Crystal record: CuSn7O8 (I4mm)

This crystal was derived from MgSn7O8 (Cm; itself made from SnO by substitution) by replacing Mg by Cu.

Method
Structure relaxed by PBE+D3(BJ) in the program VASP.

Computing times, on virtual CPUs of a shared server
Method | k-points | One run
PBE+D3(BJ) (VASP) | 8×8×8 | 3.1 min on 12 CPUs
One run is the wall time to compute the 16-atom cell from scratch, at fixed geometry with those k-points, plus any analysis of its bands, orbitals and charges, which differs between methods.

The density of states is a broadened average over interpolated bands, and can be 20% or more from the value at the Fermi level itself.

Structure
The crystal is tetragonal (I4mm). Its primitive cell in extended XYZ format, in Å:
16
Lattice="3.8339 0 0 0 0 -3.8339 1.9169 18.5439 -1.9169" pbc="T T T"
O 2.396 2.48 -0.479
O 2.396 6.83 -4.313
O 4.313 6.83 -2.396
O 0.479 2.48 -2.396
O 4.313 11.583 -2.396
O 2.396 16.319 -4.313
O 4.313 16.319 -2.396
O 2.396 11.583 -4.313
Cu 2.396 2.983 -2.396
Sn 4.313 8.004 -4.313
Sn 0.479 1.368 -0.479
Sn 2.396 5.677 -2.396
Sn 4.313 17.52 -4.313
Sn 2.396 10.431 -2.396
Sn 4.313 12.76 -4.313
Sn 2.396 15.186 -2.396

Properties
Formation energy (eV/atom): PBE+D3(BJ) gives −1.245
Volume per atom (Å³): PBE+D3(BJ) gives 17.04
Density of states within 0.4 eV of E_F (states/eV per atom): PBE+D3(BJ) gives 0.14

It has no band gap in PBE+D3(BJ), and the states at the Fermi level are mainly O p, Cu d and Sn s.